Crystal record: Ba2NiGe3 (Fddd)

The starting structure is that of LiSr2Ge3 (Fddd), with Li replaced by Ni, and Sr replaced by Ba.

Method
VASP relaxed the atoms and the lattice in PBE, with PBE PAW potentials (Ni_pv, Ge_d, Ba_sv_GW), a 520 eV cutoff, Gaussian smearing of 0.1 eV and 4×4×4 k-points along the computed cell's own vectors. The spins are collinear and spin–orbit coupling is left out, so no moment has an orbital part. An atom's moment is the part within a sphere round it, so the atoms' moments needn't add up to the cell's.

Computing times, on virtual CPUs of a shared Intel Xeon server
Method | k-points | Work | Runs | Total CPU time
PBE (VASP) | 4×4×4 | 1 cell of 24 atoms, relaxed | 4 | 16 h
A total includes any relaxation, mostly from another method's geometry, and further runs for band edges, spin states, other properties or references, whose cells and meshes can differ.

The PBE formation energy is against the pure elements, each relaxed by the same method, and has no fitted corrections. In a test on known compounds, such values lay typically 0.05 eV per atom from measured enthalpies, and over 0.18 in one case of ten. It doesn't show whether the crystal is stable against other compounds.

Structure
The crystal is orthorhombic, Fddd (No. 70, origin choice 1), with a = 8.577 Å, b = 14.830 Å, c = 20.088 Å. These and the sites are of the conventional cell, and the computed one has 24 atoms.

Element | Site | Position | Spin moment in PBE (μB)
Ni | 16f | 0, 0.1662, 0 | 0.00
Ge | 32h | 0.0111, 0.1626, 0.2513 | 0.00
Ge | 16f | 0, 0.3252, 0 | 0.00
Ba | 16g | 0, 0, 0.3778 | 0.00
Ba | 16g | 0, 0, 0.1252 | 0.00

Results
Net spin moment of the 24-atom cell: PBE gives 0.00 μB
Formation energy: PBE gives −0.531 eV/atom
Volume: PBE gives 26.61 Å³ per atom

In PBE the state given has no atom with a moment of 0.1 μB or more, and no gap or one of under 0.1 eV. Its spins started with sizes of 1.5 μB on Ni. The crystal was first relaxed from a start with parallel spins, and two other patterns of signs were then tried at that geometry. Both ended with much the same moments as the first. An order that wasn't tried may lie lower. The relaxation kept the symmetry of the atoms and their starting spins. Any distortions of under 0.02 Å were then averaged out.